Relaxed structures: Ru2Pt

In Ru2Pt, every Pt atom was replaced by Cu, Rh or Ag. Each began in the structure of Ru2Pt, and the atoms and the lattice relaxed within its symmetry.

Ru2Pt (R32), relaxed in optB88-vdW (VASP):
{"group": "R32", "cell": {"a": 4.768, "c": 13.16}, "sites": [["Pt", "6c", 0, 0, 0.166], ["Ru", "3b", 0, 0, 0.5], ["Ru", "9d", 0, 0.6627, 0]]}

Ru2Pt (R32), relaxed in rMS-RPBEl (VASP):
{"group": "R32", "cell": {"a": 4.715, "c": 13.04}, "sites": [["Pt", "6c", 0, 0, 0.1664], ["Ru", "3b", 0, 0, 0.5], ["Ru", "9d", 0, 0.665, 0]]}

Ru2Pt (R32), relaxed in r2SCAN+D3(BJ)+SOC (our DFT code):
{"group": "R32", "cell": {"a": 4.712, "c": 13.018}, "sites": [["Pt", "6c", 0, 0, 0.1662], ["Ru", "3b", 0, 0, 0.5], ["Ru", "9d", 0, 0.6641, 0]]}

Ru2Pt (R32), relaxed in HSE06 (our DFT code):
{"group": "R32", "cell": {"a": 4.706, "c": 12.961}, "sites": [["Pt", "6c", 0, 0, 0.1652], ["Ru", "3b", 0, 0, 0.5], ["Ru", "9d", 0, 0.6568, 0]]}

Ru2Pt (R32), relaxed in vdW-DF-C09 (SIESTA):
{"group": "R32", "cell": {"a": 4.718, "c": 13.045}, "sites": [["Pt", "6c", 0, 0, 0.1662], ["Ru", "3b", 0, 0, 0.5], ["Ru", "9d", 0, 0.6641, 0]]}

Ru2Cu (R32), relaxed in r2SCAN (our DFT code):
{"group": "R32", "cell": {"a": 4.622, "c": 12.654}, "sites": [["Cu", "6c", 0, 0, 0.1684], ["Ru", "3b", 0, 0, 0.5], ["Ru", "9d", 0, 0.6731, 0]]}

Ru2Cu (R32), relaxed in PBEsol (our DFT code):
{"group": "R32", "cell": {"a": 4.6, "c": 12.609}, "sites": [["Cu", "6c", 0, 0, 0.1681], ["Ru", "3b", 0, 0, 0.5], ["Ru", "9d", 0, 0.6723, 0]]}

Ru2Cu (R32), relaxed in optB88-vdW (VASP):
{"group": "R32", "cell": {"a": 4.656, "c": 12.764}, "sites": [["Cu", "6c", 0, 0, 0.1684], ["Ru", "3b", 0, 0, 0.5], ["Ru", "9d", 0, 0.673, 0]]}

Ru2Cu (R32), relaxed in r2SCAN+D3(BJ)+SOC (our DFT code):
{"group": "R32", "cell": {"a": 4.602, "c": 12.605}, "sites": [["Cu", "6c", 0, 0, 0.1683], ["Ru", "3b", 0, 0, 0.5], ["Ru", "9d", 0, 0.673, 0]]}

Ru2Cu (R32), relaxed in HSE06 (our DFT code):
{"group": "R32", "cell": {"a": 4.603, "c": 12.634}, "sites": [["Cu", "6c", 0, 0, 0.1687], ["Ru", "3b", 0, 0, 0.5], ["Ru", "9d", 0, 0.6745, 0]]}

Ru2Rh (R32), relaxed in r2SCAN (our DFT code):
{"group": "R32", "cell": {"a": 4.681, "c": 12.85}, "sites": [["Rh", "6c", 0, 0, 0.1667], ["Ru", "3b", 0, 0, 0.5], ["Ru", "9d", 0, 0.6665, 0]]}

Ru2Rh (R32), relaxed in PBEsol (our DFT code):
{"group": "R32", "cell": {"a": 4.659, "c": 12.8}, "sites": [["Rh", "6c", 0, 0, 0.1667], ["Ru", "3b", 0, 0, 0.5], ["Ru", "9d", 0, 0.6665, 0]]}

Ru2Rh (R32), relaxed in optB88-vdW (VASP):
{"group": "R32", "cell": {"a": 4.713, "c": 12.931}, "sites": [["Rh", "6c", 0, 0, 0.1667], ["Ru", "3b", 0, 0, 0.5], ["Ru", "9d", 0, 0.6663, 0]]}

Ru2Rh (R32), relaxed in rMS-RPBEl (VASP):
{"group": "R32", "cell": {"a": 4.676, "c": 12.853}, "sites": [["Rh", "6c", 0, 0, 0.1668], ["Ru", "3b", 0, 0, 0.5], ["Ru", "9d", 0, 0.6666, 0]]}

Ru2Rh (R32), relaxed in r2SCAN+D3(BJ)+SOC (our DFT code):
{"group": "R32", "cell": {"a": 4.664, "c": 12.809}, "sites": [["Rh", "6c", 0, 0, 0.1667], ["Ru", "3b", 0, 0, 0.5], ["Ru", "9d", 0, 0.6666, 0]]}

Ru2Rh (R32), relaxed in HSE06 (our DFT code):
{"group": "R32", "cell": {"a": 4.649, "c": 12.75}, "sites": [["Rh", "6c", 0, 0, 0.1668], ["Ru", "3b", 0, 0, 0.5], ["Ru", "9d", 0, 0.6663, 0]]}

Ru2Rh (R32), relaxed in vdW-DF-C09 (SIESTA):
{"group": "R32", "cell": {"a": 4.671, "c": 12.838}, "sites": [["Rh", "6c", 0, 0, 0.1667], ["Ru", "3b", 0, 0, 0.5], ["Ru", "9d", 0, 0.6666, 0]]}

Ru2Ag (R32), relaxed in r2SCAN (our DFT code):
{"group": "R32", "cell": {"a": 4.776, "c": 13.287}, "sites": [["Ag", "6c", 0, 0, 0.1631], ["Ru", "3b", 0, 0, 0.5], ["Ru", "9d", 0, 0.6525, 0]]}

Ru2Ag (R32), relaxed in PBEsol (our DFT code):
{"group": "R32", "cell": {"a": 4.742, "c": 13.222}, "sites": [["Ag", "6c", 0, 0, 0.1641], ["Ru", "3b", 0, 0, 0.5], ["Ru", "9d", 0, 0.6571, 0]]}

Ru2Ag (R32), relaxed in optB88-vdW (VASP):
{"group": "R32", "cell": {"a": 4.851, "c": 13.273}, "sites": [["Ag", "6c", 0, 0, 0.1562], ["Ru", "3b", 0, 0, 0.5], ["Ru", "9d", 0, 0.6264, 0]]}

Ru2Ag (R32), relaxed in r2SCAN+D3(BJ)+SOC (our DFT code):
{"group": "R32", "cell": {"a": 4.751, "c": 13.245}, "sites": [["Ag", "6c", 0, 0, 0.1638], ["Ru", "3b", 0, 0, 0.5], ["Ru", "9d", 0, 0.6558, 0]]}

Ru2Ag (R32), relaxed in HSE06 (our DFT code):
{"group": "R32", "cell": {"a": 4.82, "c": 13.129}, "sites": [["Ag", "6c", 0, 0, 0.1532], ["Ru", "3b", 0, 0, 0.5], ["Ru", "9d", 0, 0.611, 0]]}

Ru2Cu (R32), held on the lattice of Ru2Pt, relaxed in r2SCAN (our DFT code):
{"group": "R32", "cell": {"a": 4.731, "c": 13.066}, "sites": [["Cu", "6c", 0, 0, 0.1687], ["Ru", "3b", 0, 0, 0.5], ["Ru", "9d", 0, 0.6738, 0]]}

Ru2Cu (R32), held on the lattice of Ru2Pt, relaxed in PBEsol (our DFT code):
{"group": "R32", "cell": {"a": 4.707, "c": 13.015}, "sites": [["Cu", "6c", 0, 0, 0.1682], ["Ru", "3b", 0, 0, 0.5], ["Ru", "9d", 0, 0.6725, 0]]}

Ru2Cu (R32), held on the lattice of Ru2Pt, relaxed in optB88-vdW (VASP):
{"group": "R32", "cell": {"a": 4.768, "c": 13.16}, "sites": [["Cu", "6c", 0, 0, 0.1687], ["Ru", "3b", 0, 0, 0.5], ["Ru", "9d", 0, 0.6736, 0]]}

Ru2Cu (R32), held on the lattice of Ru2Pt, relaxed in r2SCAN+D3(BJ)+SOC (our DFT code):
{"group": "R32", "cell": {"a": 4.712, "c": 13.019}, "sites": [["Cu", "6c", 0, 0, 0.1686], ["Ru", "3b", 0, 0, 0.5], ["Ru", "9d", 0, 0.6735, 0]]}

Ru2Cu (R32), held on the lattice of Ru2Pt, relaxed in HSE06 (our DFT code):
{"group": "R32", "cell": {"a": 4.706, "c": 12.96}, "sites": [["Cu", "6c", 0, 0, 0.169], ["Ru", "3b", 0, 0, 0.5], ["Ru", "9d", 0, 0.6758, 0]]}
